Relaxed structures: Nb3Ni

In Nb3Ni, one Ni atom in 8 was replaced by Cu or Pt. All runs used one cell of 32 atoms, in which the atoms and the lattice relaxed.

Nb3Ni (Pm-3n), relaxed in HSEsol:
{"group": "Pm-3n", "cell": {"a": 5.017}, "sites": [["Nb", "6d", 0, 0.25, 0.5], ["Ni", "2a", 0, 0, 0]]}

Cu substituting for Ni in Nb3Ni (Pm-3n), 1 in 8, relaxed in r2SCAN:
{"group": "Im-3", "cell": {"a": 10.147}, "sites": [["Cu", "2a", 0, 0, 0], ["Nb", "24g", 0, 0.1258, 0.2506], ["Nb", "24g", 0, 0.3752, 0.2507], ["Ni", "6b", 0, 0, 0.5], ["Ni", "8c", 0.25, 0.25, 0.25]]}

Cu substituting for Ni in Nb3Ni (Pm-3n), 1 in 8, relaxed in PBEsol:
{"group": "Im-3", "cell": {"a": 10.07}, "sites": [["Cu", "2a", 0, 0, 0], ["Nb", "24g", 0, 0.1257, 0.2507], ["Nb", "24g", 0, 0.3751, 0.2506], ["Ni", "6b", 0, 0, 0.5], ["Ni", "8c", 0.25, 0.25, 0.25]]}

Cu substituting for Ni in Nb3Ni (Pm-3n), 1 in 8, relaxed in r2SCAN+rVV10:
{"group": "Im-3", "cell": {"a": 10.119}, "sites": [["Cu", "2a", 0, 0, 0], ["Nb", "24g", 0, 0.1258, 0.2506], ["Nb", "24g", 0, 0.3752, 0.2507], ["Ni", "6b", 0, 0, 0.5], ["Ni", "8c", 0.25, 0.25, 0.25]]}

Cu substituting for Ni in Nb3Ni (Pm-3n), 1 in 8, relaxed in HSE06:
{"group": "Im-3", "cell": {"a": 10.117}, "sites": [["Cu", "2a", 0, 0, 0], ["Nb", "24g", 0, 0.126, 0.2504], ["Nb", "24g", 0, 0.3754, 0.251], ["Ni", "6b", 0, 0, 0.5], ["Ni", "8c", 0.25, 0.25, 0.25]]}

Cu substituting for Ni in Nb3Ni (Pm-3n), 1 in 8, relaxed in HSEsol:
{"group": "Im-3", "cell": {"a": 10.043}, "sites": [["Cu", "2a", 0, 0, 0], ["Nb", "24g", 0, 0.126, 0.2504], ["Nb", "24g", 0, 0.3754, 0.251], ["Ni", "6b", 0, 0, 0.5], ["Ni", "8c", 0.25, 0.25, 0.25]]}

Pt substituting for Ni in Nb3Ni (Pm-3n), 1 in 8, relaxed in r2SCAN:
{"group": "Im-3", "cell": {"a": 10.167}, "sites": [["Nb", "24g", 0, 0.1254, 0.2537], ["Nb", "24g", 0, 0.375, 0.2487], ["Ni", "6b", 0, 0, 0.5], ["Ni", "8c", 0.25, 0.25, 0.25], ["Pt", "2a", 0, 0, 0]]}

Pt substituting for Ni in Nb3Ni (Pm-3n), 1 in 8, relaxed in PBEsol:
{"group": "Im-3", "cell": {"a": 10.09}, "sites": [["Nb", "24g", 0, 0.1255, 0.2537], ["Nb", "24g", 0, 0.375, 0.2486], ["Ni", "6b", 0, 0, 0.5], ["Ni", "8c", 0.25, 0.25, 0.25], ["Pt", "2a", 0, 0, 0]]}

Pt substituting for Ni in Nb3Ni (Pm-3n), 1 in 8, relaxed in r2SCAN+rVV10:
{"group": "Im-3", "cell": {"a": 10.14}, "sites": [["Nb", "24g", 0, 0.1255, 0.2538], ["Nb", "24g", 0, 0.375, 0.2487], ["Ni", "6b", 0, 0, 0.5], ["Ni", "8c", 0.25, 0.25, 0.25], ["Pt", "2a", 0, 0, 0]]}

Pt substituting for Ni in Nb3Ni (Pm-3n), 1 in 8, relaxed in HSE06:
{"group": "Im-3", "cell": {"a": 10.134}, "sites": [["Nb", "24g", 0, 0.1254, 0.2536], ["Nb", "24g", 0, 0.375, 0.2488], ["Ni", "6b", 0, 0, 0.5], ["Ni", "8c", 0.25, 0.25, 0.25], ["Pt", "2a", 0, 0, 0]]}

Pt substituting for Ni in Nb3Ni (Pm-3n), 1 in 8, relaxed in HSEsol:
{"group": "Im-3", "cell": {"a": 10.061}, "sites": [["Nb", "24g", 0, 0.1254, 0.2537], ["Nb", "24g", 0, 0.3751, 0.2487], ["Ni", "6b", 0, 0, 0.5], ["Ni", "8c", 0.25, 0.25, 0.25], ["Pt", "2a", 0, 0, 0]]}
